Computed properties of Hf4FeLi3 (P4/mmm)

This crystal was modelled from Zr4FeCu3 (P4/mmm) by replacing Zr by Hf, then replacing Cu by Li.

How was it computed?
The DFT code relaxed the cell in PBEsol, with the DFT code's soft PAW datasets, plane waves to 420 eV, Gaussian smearing of 0.1 eV. A copy was also relaxed with the hybrid HSE06 and the machine-learned potential SevenNet-l3i5.

Computing times, on virtual CPUs of a shared AMD EPYC server
Method | k-points | One run
PBEsol | 12×12×3 | 89 s on 1 CPU
r2SCAN | 12×12×3 | 1.9 min on 1 CPU
HSE06 | 10×10×3 | 73 s on 12 CPUs
SevenNet-l3i5 | n/a | under 1 s on 1 CPU
PBEsol+DMFT (w2dynamics) | 12×12×4 | not given
One run is the wall time to compute the 8-atom cell from scratch, at fixed geometry with those k-points, plus any analysis of its bands, orbitals and charges, which differs between methods. DMFT's k-points and times are for primitive cells, which can have fewer atoms, and one run covers its bands and all the iterations of its loop.

HSE06 tends to make a metal's bands too wide and its moments too large, so a GGA is often nearer to measurement. The density of states is a broadened average over interpolated bands, and can be 20% or more from the value at the Fermi level itself. Bulk Hf4FeLi3 was computed with parallel spins. At its relaxed geometry under PBEsol, one antiparallel start ends within 15 meV per magnetic atom, so the true order is left open.

What does the calculation predict?
Property | Method and value
Formation energy (eV/atom) | PBEsol gives 0.250, SevenNet-l3i5 gives 0.233
Spin moment per atom (μB) | PBEsol gives 0.04, HSE06 gives 0.19
Volume per atom (Å³) | PBEsol gives 16.91, SevenNet-l3i5 gives 17.62
Bulk modulus (GPa) | PBEsol gives 76, SevenNet-l3i5 gives 64
Density of states at E_F (states/eV per atom) | PBEsol gives 1.00, HSE06 gives 0.53

It has no band gap in PBEsol. It has none in HSE06 either. Dynamical mean-field theory (PBEsol+DMFT in w2dynamics; U = 6.6 eV and J = 0.82 eV on Fe d) describes the paramagnet at 600 K. Such results depend on U and J. The paramagnet is a Fermi liquid. It has a mass enhancement of 1.2 and no large unscreened d moment.

What is known of its stability?
At 0 K, PBEsol finds no imaginary vibration at the zone centre, though SevenNet-l3i5 finds it unstable, with imaginary vibration at the zone centre (down to 126i cm⁻¹). In PBEsol it is unstable against its elements.

Where are the atoms?
data_Hf4FeLi3
_symmetry_space_group_name_H-M 'P4/mmm'
_symmetry_Int_Tables_number 123
_cell_length_a 3.186
_cell_length_b 3.186
_cell_length_c 13.327
_cell_angle_alpha 90
_cell_angle_beta 90
_cell_angle_gamma 90
loop_
_atom_site_label
_atom_site_fract_x
_atom_site_fract_y
_atom_site_fract_z
Fe1 0.5 0.5 0
Li1 0.5 0.5 0.5
Li2 0.5 0.5 0.2429
Hf1 0 0 0.1118
Hf2 0 0 0.3706